Relaxed structures: Ba2AlBiO6

In Ba2AlBiO6, every Al atom was replaced by Ga, In or La. Each began in the structure of Ba2AlBiO6, and the atoms and the lattice relaxed within its symmetry.

Ba2AlBiO6 (Fm-3m), relaxed in vdW-DF2 (VASP):
{"group": "Fm-3m", "cell": {"a": 8.378}, "sites": [["Al", "4b", 0, 0, 0.5], ["Ba", "8c", 0.25, 0.25, 0.25], ["Bi", "4a", 0, 0, 0], ["O", "24e", 0, 0, 0.2625]]}

Ba2AlBiO6 (Fm-3m), relaxed in B1WC (VASP):
{"group": "Fm-3m", "cell": {"a": 8.052}, "sites": [["Al", "4b", 0, 0, 0.5], ["Ba", "8c", 0.25, 0.25, 0.25], ["Bi", "4a", 0, 0, 0], ["O", "24e", 0, 0, 0.2594]]}

Ba2GaBiO6 (Fm-3m), relaxed in PBEsol (VASP):
{"group": "Fm-3m", "cell": {"a": 8.209}, "sites": [["Ba", "8c", 0.25, 0.25, 0.25], ["Bi", "4a", 0, 0, 0], ["Ga", "4b", 0, 0, 0.5], ["O", "24e", 0, 0, 0.2569]]}

Ba2GaBiO6 (Fm-3m), relaxed in vdW-DF2 (VASP):
{"group": "Fm-3m", "cell": {"a": 8.521}, "sites": [["Ba", "8c", 0.25, 0.25, 0.25], ["Bi", "4a", 0, 0, 0], ["Ga", "4b", 0, 0, 0.5], ["O", "24e", 0, 0, 0.2577]]}

Ba2GaBiO6 (Fm-3m), relaxed in B1WC (VASP):
{"group": "Fm-3m", "cell": {"a": 8.135}, "sites": [["Ba", "8c", 0.25, 0.25, 0.25], ["Bi", "4a", 0, 0, 0], ["Ga", "4b", 0, 0, 0.5], ["O", "24e", 0, 0, 0.2554]]}

Ba2GaBiO6 (Fm-3m), relaxed in HSE06 (VASP):
{"group": "Fm-3m", "cell": {"a": 8.191}, "sites": [["Ba", "8c", 0.25, 0.25, 0.25], ["Bi", "4a", 0, 0, 0], ["Ga", "4b", 0, 0, 0.5], ["O", "24e", 0, 0, 0.2544]]}

Ba2InBiO6 (Fm-3m), unstable to distortion according to a learned potential, relaxed in vdW-DF2 (VASP):
{"group": "Fm-3m", "cell": {"a": 8.735}, "sites": [["Ba", "8c", 0.25, 0.25, 0.25], ["Bi", "4a", 0, 0, 0], ["In", "4b", 0, 0, 0.5], ["O", "24e", 0, 0, 0.2483]]}

Ba2InBiO6 (Fm-3m), unstable to distortion according to a learned potential, relaxed in B1WC (VASP):
{"group": "Fm-3m", "cell": {"a": 8.388}, "sites": [["Ba", "8c", 0.25, 0.25, 0.25], ["Bi", "4a", 0, 0, 0], ["In", "4b", 0, 0, 0.5], ["O", "24e", 0, 0, 0.2468]]}

Ba2InBiO6 (Fm-3m), unstable to distortion according to a learned potential, relaxed in HSE06 (VASP):
{"group": "Fm-3m", "cell": {"a": 8.443}, "sites": [["Ba", "8c", 0.25, 0.25, 0.25], ["Bi", "4a", 0, 0, 0], ["In", "4b", 0, 0, 0.5], ["O", "24e", 0, 0, 0.246]]}

Ba2LaBiO6 (Fm-3m), unstable to distortion according to a learned potential, relaxed in r2SCAN (VASP):
{"group": "Fm-3m", "cell": {"a": 8.844}, "sites": [["Ba", "8c", 0.25, 0.25, 0.25], ["Bi", "4a", 0, 0, 0], ["La", "4b", 0, 0, 0.5], ["O", "24e", 0, 0, 0.237]]}

Ba2LaBiO6 (Fm-3m), unstable to distortion according to a learned potential, relaxed in PBEsol (VASP):
{"group": "Fm-3m", "cell": {"a": 8.797}, "sites": [["Ba", "8c", 0.25, 0.25, 0.25], ["Bi", "4a", 0, 0, 0], ["La", "4b", 0, 0, 0.5], ["O", "24e", 0, 0, 0.2382]]}

Ba2LaBiO6 (Fm-3m), unstable to distortion according to a learned potential, relaxed in vdW-DF2 (VASP):
{"group": "Fm-3m", "cell": {"a": 9.07}, "sites": [["Ba", "8c", 0.25, 0.25, 0.25], ["Bi", "4a", 0, 0, 0], ["La", "4b", 0, 0, 0.5], ["O", "24e", 0, 0, 0.2385]]}

Ba2LaBiO6 (Fm-3m), unstable to distortion according to a learned potential, relaxed in B1WC (VASP):
{"group": "Fm-3m", "cell": {"a": 8.758}, "sites": [["Ba", "8c", 0.25, 0.25, 0.25], ["Bi", "4a", 0, 0, 0], ["La", "4b", 0, 0, 0.5], ["O", "24e", 0, 0, 0.2369]]}

Ba2LaBiO6 (Fm-3m), unstable to distortion according to a learned potential, relaxed in HSE06 (VASP):
{"group": "Fm-3m", "cell": {"a": 8.814}, "sites": [["Ba", "8c", 0.25, 0.25, 0.25], ["Bi", "4a", 0, 0, 0], ["La", "4b", 0, 0, 0.5], ["O", "24e", 0, 0, 0.2361]]}
